Relaxed structures: CsBi2

The amount of Sb in CsBi2 was varied, by putting it in place of one Bi atom in cells of 24 and 6 atoms. In each cell the atoms and the lattice relaxed.

CsBi2 (Fd-3m), relaxed in PBEsol (GPAW):
{"group": "Fd-3m", "origin": 2, "cell": {"a": 9.638}, "sites": [["Bi", "16c", 0, 0, 0], ["Cs", "8b", 0.125, 0.125, 0.625]]}

CsBi2 (Fd-3m), relaxed in PBE (CP2K):
{"group": "Fd-3m", "origin": 2, "cell": {"a": 9.915}, "sites": [["Bi", "16c", 0, 0, 0], ["Cs", "8b", 0.125, 0.125, 0.625]]}

Sb substituting for Bi in CsBi2 (Fd-3m), 6.25% Sb, relaxed in PBEsol (GPAW) (doubtful: differences from other cells or methods may come from unequal k-meshes, smearings or other settings):
{"group": "R-3m", "cell": {"a": 13.569, "c": 16.588}, "sites": [["Bi", "9e", 0, 0.5, 0], ["Bi", "18g", 0, 0.2497, 0.5], ["Bi", "18h", 0.083, 0.1661, 0.1655], ["Cs", "6c", 0, 0, 0.3744], ["Cs", "18h", 0.0012, 0.5006, 0.6251], ["Sb", "3a", 0, 0, 0]]}

Sb substituting for Bi in CsBi2 (Fd-3m), 6.25% Sb, relaxed in PBE (CP2K) (doubtful: differences from other cells or methods may come from unequal k-meshes, smearings or other settings):
{"group": "R-3m", "cell": {"a": 13.952, "c": 17.059}, "sites": [["Bi", "9e", 0, 0.5, 0], ["Bi", "18g", 0, 0.2498, 0.5], ["Bi", "18h", 0.0831, 0.1661, 0.1656], ["Cs", "6c", 0, 0, 0.3744], ["Cs", "18h", 0.001, 0.5005, 0.6251], ["Sb", "3a", 0, 0, 0]]}

Sb substituting for Bi in CsBi2 (Fd-3m), 25% Sb, relaxed in PBEsol (GPAW) (doubtful: the k-mesh, or the interpolation on it, may be too coarse):
{"group": "R-3m", "cell": {"a": 6.908, "c": 15.748}, "sites": [["Bi", "9d", 0, 0.5, 0.5], ["Cs", "6c", 0, 0, 0.3771], ["Sb", "3a", 0, 0, 0]]}

Sb substituting for Bi in CsBi2 (Fd-3m), 25% Sb, relaxed in PBE (CP2K) (doubtful: the k-mesh, or the interpolation on it, may be too coarse):
{"group": "R-3m", "cell": {"a": 7.037, "c": 16.634}, "sites": [["Bi", "9d", 0, 0.5, 0.5], ["Cs", "6c", 0, 0, 0.3755], ["Sb", "3a", 0, 0, 0]]}
